FePtPdNi (R3m)

The starting structure is that of CoPt2Ni (R3m), with Co replaced by Fe and half of the Pt replaced by Pd in one ordered arrangement.

Method
PBEsol: plane-wave DFT (VASP), gave the structure
PET-OMat-S: machine-learned potential, relaxed for itself
LAK: meta-GGA DFT (VASP), at the PBEsol geometry

Computing times, on virtual CPUs of a shared Intel Xeon server
Method | k-points | One run
PBEsol (VASP) | 17×17×17 | 2 min on 8 CPUs
LAK (VASP) | 17×17×17 | 19 min on 6 CPUs
PET-OMat-S | n/a | under 1 s on 1 CPU
One run is the wall time to compute the 4-atom cell from scratch, at fixed geometry with those k-points, plus any analysis of its bands, orbitals and charges, which differs between methods.

The Fermi velocity is from interpolated bands, which at times puts it 10 to 20% too low. The density of states is a broadened average over interpolated bands, and can be 20% or more from the value at the Fermi level itself. Bulk FePtPdNi was computed with parallel spins. At its relaxed geometry under PBEsol, one antiparallel start ends about 95 meV per magnetic atom higher, and no other order was tried. The k-mesh alone can make changes of about 3% in the density of states, so its trend here is hardly resolved.

Structure
The crystal is trigonal (R3m). Its primitive cell in extended XYZ format, in Å:
4
Lattice="0 1.3344 -2.3113 0 -2.6688 0 -8.4899 0 1.5409" pbc="T T T"
Fe -0.104 0 0
Ni -1.993 -1.334 -0.77
Pd -6.508 0 0
Pt -4.129 0 -1.541

Properties
Property | Method and value
Formation energy (eV/atom) | PBEsol gives −0.019, PET-OMat-S gives −0.041
Spin moment per atom (μB) | PBEsol gives 1.00, LAK gives 1.08
Volume per atom (Å³) | PBEsol gives 13.09, PET-OMat-S gives 13.64
Bulk modulus (GPa) | PET-OMat-S gives 184
Density of states at E_F (states/eV per atom) | PBEsol gives 1.00, LAK gives 0.83
Mean Fermi velocity (10⁵ m/s) | PBEsol gives 3.5, LAK gives 3.9

It has no band gap in PBEsol.

Stability
At 0 K, PET-OMat-S finds no imaginary vibration in a supercell of 64 atoms.